Zr2MoPt (Fm-3m)

Zr2MoPt was built from Zr2MoRh (Fm-3m) by replacing Rh by Pt.

Structure relaxed by r2SCAN in our DFT code. Relaxed separately: the hybrid HSE06 (our DFT code).

Computing times, on virtual CPUs of a shared Intel Xeon server
Method | k-points | One run
r2SCAN (our DFT code) | 10×10×10 | 37 s on 1 CPU
mBEEF (VASP) | 10×10×10 | not given
r2SCAN+rVV10+SOC (our DFT code) | 10×10×10 | 1.7 min on 1 CPU
HSE06 (our DFT code) | 8×8×8 | 76 s on 4 CPUs
One run is the wall time to compute the 4-atom cell from scratch, at fixed geometry with those k-points, plus any analysis of its bands, orbitals and charges, which differs between methods.

The plasma energy is the unscreened one, from the bands' slopes on the Fermi surface, which was sampled on a fine grid of its own, and not on the k-mesh. It is not the plasmon's energy, which is shifted by transitions between bands. Among metals that have been measured, Drude fits to optical data mostly come within 10% of such values for simple and noble metals. They are up to about 40% lower for transition metals and their compounds, and lower still for strongly correlated ones. Spin-orbit coupling can matter with Pt: in tests on metals with 5d elements, it lowered the plasma energy by 5% typically and 17% at most. The resistivity is only the part that phonons cause in a perfect, ordered crystal, by the Boltzmann equation with harmonic phonons and no thermal expansion. In tests, half of 74 compounds measured 1.1 to 2 times r2SCAN's value, or 1.2 to 2.1 times PBEsol's, in part from their defects. A quarter measured more, carbides often several times as much, and a few about a third less than was computed. Spin-orbit coupling is left out, and can matter with Pt: in tests with Ta, W, Re, Ir and Pt, leaving it out put the resistivity 4 to 36% low. HSE06 tends to make a metal's bands too wide and its moments too large, so a GGA is often nearer to measurement.

The crystal is cubic, Fm-3m (No. 225), with a = 6.639 Å. Its sites are Zr 8c (1/4, 1/4, 1/4); Mo 4a (0, 0, 0); Pt 4b (0, 0, 1/2).

Formation energy (eV/atom): r2SCAN gives −0.602, HSE06 gives −0.638
Volume per atom (Å³): r2SCAN gives 18.29, HSE06 gives 18.12
Resistivity from phonons at 300 K (mean over directions), in μΩ cm: r2SCAN gives 12.8
Drude plasma energy (mean over directions), in eV: r2SCAN gives 3.71

It has no band gap in r2SCAN. It has none in HSE06 either.

At 0 K, r2SCAN finds no imaginary vibration in a supercell of 256 atoms.